Relaxed structures: CoZnTe2

One point defect at a time was put into strained CoZnTe2: Te vacancy; Co-on-Te antisite; Co interstitial. The perfect cell has 32 atoms. Its lattice was held, and the atoms relaxed.

CoZnTe2 (P-4m2), under +3% of biaxial strain in the (001) plane, spin-polarized, relaxed in PBEsol:
{"group": "P-4m2", "cell": {"a": 4.286, "c": 5.654}, "sites": [["Co", "1a", 0, 0, 0], ["Te", "2g", 0, 0.5, 0.2301], ["Zn", "1c", 0.5, 0.5, 0.5]]}

A neutral Te vacancy in CoZnTe2 (P-4m2), under +3% of biaxial strain in the (001) plane, 32-atom cell, spin-polarized, relaxed in PBEsol:
31
Lattice="-6.062 6.062 0 6.062 6.062 0 0 -6.062 -11.3072" pbc="T T T"
Co 3.03 3.032 -11.272
Co 0.001 6.061 -11.276
Te 1.514 -1.514 -10.043
Te -1.514 1.514 -10.013
Te 4.547 1.515 -9.994
Te 1.515 4.547 -9.991
Zn 0.014 -3.017 -8.501
Zn -3.023 0.007 -8.483
Zn 3.017 -0.014 -8.501
Zn -0.007 3.023 -8.483
Te -1.498 -1.513 -6.976
Te -4.543 1.532 -6.976
Te 1.513 1.498 -6.976
Te -1.532 4.543 -6.976
Co -0.071 0.071 -5.73
Co -2.96 2.96 -5.731
Co 3.007 3.055 -5.703
Co 0.024 6.038 -5.704
Te -1.515 7.577 -4.482
Te -1.515 1.515 -4.368
Te 1.515 4.547 -4.385
Zn 0.003 3.035 -2.887
Zn 3.027 6.059 -2.887
Zn -2.696 6.397 -2.516
Zn -0.335 8.758 -2.516
Te 1.46 1.536 -1.284
Te -1.497 4.489 -1.284
Te 4.525 4.602 -1.284
Te 1.573 7.559 -1.284
Co 3.036 3.026 -0.026
Co -0.005 6.067 -0.031

A neutral Co interstitial in CoZnTe2 (P-4m2), under +3% of biaxial strain in the (001) plane, 32-atom cell, spin-polarized, relaxed in PBEsol:
33
Lattice="-6.062 6.062 0 6.062 6.062 0 0 -6.062 -11.3072" pbc="T T T"
Co 0.006 -0.006 -11.236
Co -3.043 3.043 -11.243
Co 3.026 3.036 -11.207
Co 0.026 6.036 -11.208
Te -1.52 1.52 -9.968
Te 4.558 1.504 -9.953
Te 1.516 -1.516 -9.916
Te 1.53 4.532 -9.85
Zn -0.016 -3.051 -8.421
Zn -2.972 0.047 -8.385
Zn 3.051 0.016 -8.421
Zn -0.047 2.972 -8.385
Co 1.529 4.533 -6.951
Te -1.513 -1.52 -6.85
Te -4.561 1.496 -6.843
Te 1.52 1.513 -6.85
Te -1.496 4.561 -6.843
Co -0.008 0.008 -5.554
Co -3.029 3.029 -5.602
Co 2.979 3.083 -5.576
Co 0.025 6.037 -5.565
Te -1.524 7.586 -4.356
Te -1.529 1.529 -4.296
Te -4.54 4.54 -4.312
Te 1.501 4.561 -4.222
Zn -3.021 6.072 -2.785
Zn -0.01 9.083 -2.785
Zn -0.045 2.994 -2.719
Zn 3.068 6.107 -2.719
Te 1.52 1.501 -1.22
Te 4.561 4.542 -1.22
Te -1.535 4.554 -1.212
Te 1.508 7.597 -1.212
